Relaxed structures: NbOBr2

In NbOBr2, every Br atom was replaced by Cl or I. Each began in the structure of NbOBr2, and the atoms and the lattice relaxed within its symmetry.

NbOBr2 (C2/m), relaxed in HSE06+D3 (VASP):
{"group": "C2/m", "cell": {"a": 14.389, "b": 3.82, "c": 6.996, "beta": 105.22}, "sites": [["Br", "4i", 0.1274, 0, 0.5681], ["Br", "4i", 0.1501, 0, 0.082], ["Nb", "4i", 0.0002, 0, 0.7865], ["O", "4i", 0.0005, 0.5, 0.7782]]}

NbOBr2 (C2/m), relaxed in rev-vdW-DF2 (VASP):
{"group": "C2/m", "cell": {"a": 13.994, "b": 3.851, "c": 7.033, "beta": 105.42}, "sites": [["Br", "4i", 0.1328, 0, 0.5688], ["Br", "4i", 0.1558, 0, 0.0843], ["Nb", "4i", 0.0003, 0, 0.7854], ["O", "4i", 0.0015, 0.5, 0.7776]]}

NbOBr2 (C2/m), relaxed in r2SCAN+D3(BJ) (VASP):
{"group": "C2/m", "cell": {"a": 14.009, "b": 3.838, "c": 7.02, "beta": 105.44}, "sites": [["Br", "4i", 0.132, 0, 0.5689], ["Br", "4i", 0.1551, 0, 0.0841], ["Nb", "4i", 0.0003, 0, 0.7859], ["O", "4i", 0.0013, 0.5, 0.7777]]}

NbOBr2 (C2/m), relaxed in SCAN+rVV10 (VASP):
{"group": "C2/m", "cell": {"a": 14.011, "b": 3.833, "c": 7.023, "beta": 105.35}, "sites": [["Br", "4i", 0.132, 0, 0.5683], ["Br", "4i", 0.1548, 0, 0.0833], ["Nb", "4i", 0.0002, 0, 0.7858], ["O", "4i", 0.0014, 0.5, 0.7775]]}

NbOCl2 (C2/m), relaxed in HSE06+D3 (VASP):
{"group": "C2/m", "cell": {"a": 13.303, "b": 3.812, "c": 6.687, "beta": 105.37}, "sites": [["Cl", "4i", 0.1302, 0, 0.5679], ["Cl", "4i", 0.1506, 0, 0.0803], ["Nb", "4i", 0.0001, 0, 0.782], ["O", "4i", 0.0008, 0.5, 0.7719]]}

NbOCl2 (C2/m), relaxed in rev-vdW-DF2 (VASP):
{"group": "C2/m", "cell": {"a": 12.915, "b": 3.844, "c": 6.713, "beta": 105.68}, "sites": [["Cl", "4i", 0.136, 0, 0.5688], ["Cl", "4i", 0.1566, 0, 0.0832], ["Nb", "4i", 0.0001, 0, 0.7805], ["O", "4i", 0.0027, 0.5, 0.7714]]}

NbOCl2 (C2/m), relaxed in r2SCAN+D3(BJ) (VASP):
{"group": "C2/m", "cell": {"a": 12.931, "b": 3.83, "c": 6.701, "beta": 105.66}, "sites": [["Cl", "4i", 0.1353, 0, 0.5687], ["Cl", "4i", 0.1561, 0, 0.0829], ["Nb", "4i", 0.0001, 0, 0.7813], ["O", "4i", 0.0023, 0.5, 0.7714]]}

NbOCl2 (C2/m), relaxed in SCAN+rVV10 (VASP):
{"group": "C2/m", "cell": {"a": 12.929, "b": 3.825, "c": 6.702, "beta": 105.55}, "sites": [["Cl", "4i", 0.1353, 0, 0.5686], ["Cl", "4i", 0.1557, 0, 0.0817], ["Nb", "4i", 0, 0, 0.7811], ["O", "4i", 0.0018, 0.5, 0.7705]]}

NbOI2 (C2/m), relaxed in rev-vdW-DF2 (VASP):
{"group": "C2/m", "cell": {"a": 15.324, "b": 3.875, "c": 7.536, "beta": 105.38}, "sites": [["I", "4i", 0.1282, 0, 0.5678], ["I", "4i", 0.1553, 0, 0.0862], ["Nb", "4i", 0.0006, 0, 0.7922], ["O", "4i", 0.0009, 0.5, 0.7867]]}

NbOI2 (C2/m), relaxed in r2SCAN+D3(BJ) (VASP):
{"group": "C2/m", "cell": {"a": 15.401, "b": 3.866, "c": 7.532, "beta": 105.36}, "sites": [["I", "4i", 0.1272, 0, 0.5678], ["I", "4i", 0.154, 0, 0.0855], ["Nb", "4i", 0.0005, 0, 0.7926], ["O", "4i", 0.0008, 0.5, 0.7871]]}

NbOI2 (C2/m), relaxed in SCAN+rVV10 (VASP):
{"group": "C2/m", "cell": {"a": 15.423, "b": 3.862, "c": 7.536, "beta": 105.36}, "sites": [["I", "4i", 0.127, 0, 0.5679], ["I", "4i", 0.1538, 0, 0.0852], ["Nb", "4i", 0.0004, 0, 0.7926], ["O", "4i", 0.0006, 0.5, 0.7872]]}

NbOI2 (C2/m), held on the lattice of NbOBr2, relaxed in HSE06+D3 (VASP):
{"group": "C2/m", "cell": {"a": 14.39, "b": 3.82, "c": 6.997, "beta": 105.21}, "sites": [["I", "4i", 0.1402, 0, 0.573], ["I", "4i", 0.1637, 0, 0.0914], ["Nb", "4i", 0.0008, 0, 0.789], ["O", "4i", 0.0013, 0.5, 0.7793]]}

NbOI2 (C2/m), held on the lattice of NbOBr2, relaxed in rev-vdW-DF2 (VASP):
{"group": "C2/m", "cell": {"a": 13.995, "b": 3.851, "c": 7.033, "beta": 105.43}, "sites": [["I", "4i", 0.1443, 0, 0.5722], ["I", "4i", 0.1681, 0, 0.0937], ["Nb", "4i", 0.0013, 0, 0.7881], ["O", "4i", 0.0027, 0.5, 0.7786]]}

NbOI2 (C2/m), held on the lattice of NbOBr2, relaxed in r2SCAN+D3(BJ) (VASP):
{"group": "C2/m", "cell": {"a": 14.008, "b": 3.838, "c": 7.02, "beta": 105.41}, "sites": [["I", "4i", 0.1435, 0, 0.572], ["I", "4i", 0.1673, 0, 0.0932], ["Nb", "4i", 0.0012, 0, 0.7885], ["O", "4i", 0.0025, 0.5, 0.7791]]}

NbOI2 (C2/m), held on the lattice of NbOBr2, relaxed in SCAN+rVV10 (VASP):
{"group": "C2/m", "cell": {"a": 14.011, "b": 3.833, "c": 7.022, "beta": 105.35}, "sites": [["I", "4i", 0.1434, 0, 0.5717], ["I", "4i", 0.1671, 0, 0.0929], ["Nb", "4i", 0.0012, 0, 0.7885], ["O", "4i", 0.0027, 0.5, 0.7789]]}
